Relaxed structures: CrSi2

One point defect at a time was put into CrSi2: Si vacancy; Cr vacancy; Si-on-Cr antisite. The perfect cell has 27 atoms. Its lattice was held, and the atoms relaxed.

A neutral Si vacancy in CrSi2 (P6422), 27-atom cell, spin-polarized, relaxed in PBEsol:
{"group": "C2", "cell": {"a": 13.1, "b": 7.563, "c": 7.677, "beta": 124.66}, "sites": [["Cr", "2a", 0, 0.8434, 0], ["Cr", "4c", 0.0312, 0.5838, 0.3454], ["Cr", "4c", 0.139, 0.0832, 0.6653], ["Cr", "4c", 0.1718, 0.3264, 0.9979], ["Cr", "4c", 0.1924, 0.0811, 0.3302], ["Si", "2a", 0, 0.1916, 0], ["Si", "4c", 0.0265, 0.2539, 0.3308], ["Si", "4c", 0.028, 0.916, 0.335], ["Si", "4c", 0.1394, 0.7509, 0.672], ["Si", "4c", 0.1422, 0.414, 0.6684], ["Si", "4c", 0.1541, 0.6535, 0.0011], ["Si", "4c", 0.1661, 0.997, 0.9983], ["Si", "4c", 0.178, 0.4216, 0.3026], ["Si", "4c", 0.1953, 0.7512, 0.3416]]}

A neutral Cr vacancy in CrSi2 (P6422), 27-atom cell, relaxed in PBEsol:
{"group": "C2", "cell": {"a": 13.1, "b": 7.563, "c": 7.677, "beta": 124.66}, "sites": [["Cr", "4c", 0.0303, 0.8045, 0.8345], ["Cr", "4c", 0.1378, 0.3052, 0.164], ["Cr", "4c", 0.1667, 0.5552, 0.4989], ["Cr", "4c", 0.1933, 0.3072, 0.836], ["Si", "2b", 0, 0.3876, 0.5], ["Si", "2b", 0, 0.7233, 0.5], ["Si", "4c", 0.0281, 0.1382, 0.8235], ["Si", "4c", 0.0288, 0.4716, 0.8332], ["Si", "4c", 0.1372, 0.9746, 0.1635], ["Si", "4c", 0.1381, 0.6385, 0.1641], ["Si", "4c", 0.1657, 0.8917, 0.4946], ["Si", "4c", 0.1695, 0.2195, 0.5059], ["Si", "4c", 0.1878, 0.973, 0.8237], ["Si", "4c", 0.1941, 0.6377, 0.834]]}

A neutral Si-on-Cr antisite in CrSi2 (P6422), 27-atom cell, relaxed in PBEsol:
27
Lattice="-6.5498 3.7815 0 -6.5498 -3.7815 0 4.3665 0 6.3146" pbc="T T T"
Si -8.76 -1.352 0.008
Si -8.745 1.194 0.013
Si -6.579 2.494 0.011
Cr -6.555 -0.04 0.058
Si -5.388 -3.18 2.06
Cr -3.267 -1.916 2.1
Si -7.394 -1.748 2.105
Si -9.81 -0.658 2.118
Si -1.108 -0.604 2.092
Si -5.292 -0.534 2.105
Si -7.631 0.705 2.149
Si -3.21 0.667 2.105
Cr -5.476 1.91 2.11
Si -3.313 -3.163 4.199
Cr -5.495 -1.875 4.151
Cr -1.133 -1.86 4.238
Si -7.687 -0.593 4.241
Si -3.309 -0.629 4.219
Si 1.028 -0.608 4.197
Si -5.481 0.638 4.227
Si -1.184 0.653 4.202
Cr -3.322 1.864 4.253
Si -2.174 -2.579 6.283
Si -0.005 -1.284 6.298
Cr -6.544 -0.052 6.287
Cr 2.137 -0.028 6.271
Si -0.016 1.23 6.305
